Relaxed structures: PtNi2

The outermost plane of Ni on both faces of a (001) film of PtNi2 was replaced by Fe, Co or Cu. The film has 12 atoms in its cell. They relaxed, at the in-plane lattice that an earlier step gave it.

A (001) film of PtNi2, about 11 Å thick, spin-polarized, relaxed in PBEsol:
12
Lattice="3.631 0 0 0 3.631 0 0 0 22.0725" pbc="T T F"
Pt 1.815 0 6.52
Ni 0 1.815 6.622
Ni 0 0 8.277
Ni 1.815 1.815 8.281
Pt 1.815 0 10.058
Ni 0 1.815 10.076
Pt 0 0 12.015
Ni 1.815 1.815 11.997
Ni 1.815 0 13.795
Ni 0 1.815 13.792
Ni 1.815 1.815 15.45
Pt 0 0 15.553

A (001) film of PtNi2, about 11 Å thick, spin-polarized, relaxed in r2SCAN:
12
Lattice="3.631 0 0 0 3.631 0 0 0 22.0725" pbc="T T F"
Pt 1.815 0 6.465
Ni 0 1.815 6.582
Ni 0 0 8.241
Ni 1.815 1.815 8.246
Pt 1.815 0 10.04
Ni 0 1.815 10.062
Pt 0 0 12.032
Ni 1.815 1.815 12.01
Ni 1.815 0 13.831
Ni 0 1.815 13.827
Ni 1.815 1.815 15.491
Pt 0 0 15.608

A (001) film of PtNi2, about 11 Å thick, with Fe for the outermost Ni, spin-polarized, relaxed in PBEsol:
12
Lattice="3.631 0 0 0 3.631 0 0 0 22.0335" pbc="T T F"
Pt 1.815 0 6.473
Fe 0 1.815 6.53
Ni 0 0 8.245
Ni 1.815 1.815 8.254
Pt 1.815 0 10.039
Ni 0 1.815 10.083
Pt 0 0 11.995
Ni 1.815 1.815 11.951
Ni 1.815 0 13.789
Ni 0 1.815 13.779
Fe 1.815 1.815 15.503
Pt 0 0 15.56

A (001) film of PtNi2, about 11 Å thick, with Fe for the outermost Ni, spin-polarized, relaxed in r2SCAN:
12
Lattice="3.631 0 0 0 3.631 0 0 0 22.0335" pbc="T T F"
Pt 1.815 0 6.419
Fe 0 1.815 6.404
Ni 0 0 8.212
Ni 1.815 1.815 8.226
Pt 1.815 0 10.017
Ni 0 1.815 10.084
Ni 1.815 1.815 11.95
Pt 0 0 12.016
Ni 1.815 0 13.822
Ni 0 1.815 13.807
Pt 0 0 15.614
Fe 1.815 1.815 15.629

A (001) film of PtNi2, about 11 Å thick, with Co for the outermost Ni, spin-polarized, relaxed in PBEsol:
12
Lattice="3.631 0 0 0 3.631 0 0 0 22.0335" pbc="T T F"
Pt 1.815 0 6.493
Co 0 1.815 6.589
Ni 0 0 8.244
Ni 1.815 1.815 8.252
Pt 1.815 0 10.038
Ni 0 1.815 10.07
Pt 0 0 11.996
Ni 1.815 1.815 11.963
Ni 1.815 0 13.79
Ni 0 1.815 13.781
Co 1.815 1.815 15.444
Pt 0 0 15.541

A (001) film of PtNi2, about 11 Å thick, with Co for the outermost Ni, spin-polarized, relaxed in r2SCAN:
12
Lattice="3.631 0 0 0 3.631 0 0 0 22.0335" pbc="T T F"
Pt 1.815 0 6.42
Co 0 1.815 6.494
Ni 0 0 8.208
Ni 1.815 1.815 8.225
Pt 1.815 0 10.014
Ni 0 1.815 10.065
Pt 0 0 12.02
Ni 1.815 1.815 11.968
Ni 1.815 0 13.825
Ni 0 1.815 13.809
Co 1.815 1.815 15.539
Pt 0 0 15.614

A (001) film of PtNi2, about 11 Å thick, with Cu for the outermost Ni, spin-polarized, relaxed in PBEsol:
12
Lattice="3.631 0 0 0 3.631 0 0 0 22.0335" pbc="T T F"
Pt 1.815 0 6.504
Cu 0 1.815 6.5
Ni 0 0 8.269
Ni 1.815 1.815 8.275
Pt 1.815 0 10.038
Ni 0 1.815 10.072
Pt 0 0 11.996
Ni 1.815 1.815 11.962
Ni 1.815 0 13.764
Ni 0 1.815 13.759
Pt 0 0 15.529
Cu 1.815 1.815 15.534

A (001) film of PtNi2, about 11 Å thick, with Cu for the outermost Ni, spin-polarized, relaxed in r2SCAN:
12
Lattice="3.631 0 0 0 3.631 0 0 0 22.0335" pbc="T T F"
Pt 1.815 0 6.422
Cu 0 1.815 6.433
Ni 0 0 8.214
Ni 1.815 1.815 8.229
Pt 1.815 0 10.009
Ni 0 1.815 10.076
Pt 0 0 12.024
Ni 1.815 1.815 11.958
Ni 1.815 0 13.82
Ni 0 1.815 13.804
Pt 0 0 15.612
Cu 1.815 1.815 15.601
